Relaxed structures: Pb3S2Se

Films of Pb3S2Se with (001) faces were cut to different thicknesses. Each has the bulk's composition, and bare surfaces. Indices refer to the conventional cell of the ordered crystal (Immm). On the cubic axes of the simpler crystal in which S and Se aren't told apart, (001) is of the type {110}. The in-plane lattice was held at the bulk's, and all atoms relaxed.

The (001) surface of Pb3S2Se (Immm), 6.3 Å film, relaxed in PBEsol (Quantum ESPRESSO):
6
Lattice="4.215 0 0 0 5.9734 0 0 0 17.3781" pbc="T T F"
Pb 2.107 2.987 6.621
S 2.107 0 6.722
Pb 0 0 8.689
Se 0 2.987 8.689
S 2.107 0 10.656
Pb 2.107 2.987 10.757

The (001) surface of Pb3S2Se (Immm), 12.7 Å film, relaxed in PBEsol (Quantum ESPRESSO):
12
Lattice="4.215 0 0 0 5.9734 0 0 0 23.7102" pbc="T T F"
Pb 2.107 2.987 6.558
S 2.107 0 6.685
Pb 0 0 8.462
Se 0 2.987 8.454
S 2.107 0 10.935
Pb 2.107 2.987 10.959
Pb 0 0 12.751
S 0 2.987 12.775
Pb 2.107 2.987 15.248
Se 2.107 0 15.256
S 0 2.987 17.025
Pb 0 0 17.152

The (001) surface of Pb3S2Se (Immm), 19.0 Å film, relaxed in PBEsol (Quantum ESPRESSO):
18
Lattice="4.215 0 0 0 5.9734 0 0 0 30.0423" pbc="T T F"
Pb 2.107 2.987 6.626
S 2.107 0 6.681
Pb 0 0 8.499
Se 0 2.987 8.556
S 2.107 0 10.838
Pb 2.107 2.987 10.937
Pb 0 0 12.788
S 0 2.987 12.888
Se 2.107 0 15.021
Pb 2.107 2.987 15.021
S 0 2.987 17.154
Pb 0 0 17.254
Pb 2.107 2.987 19.105
S 2.107 0 19.205
Pb 0 0 21.543
Se 0 2.987 21.486
S 2.107 0 23.361
Pb 2.107 2.987 23.417
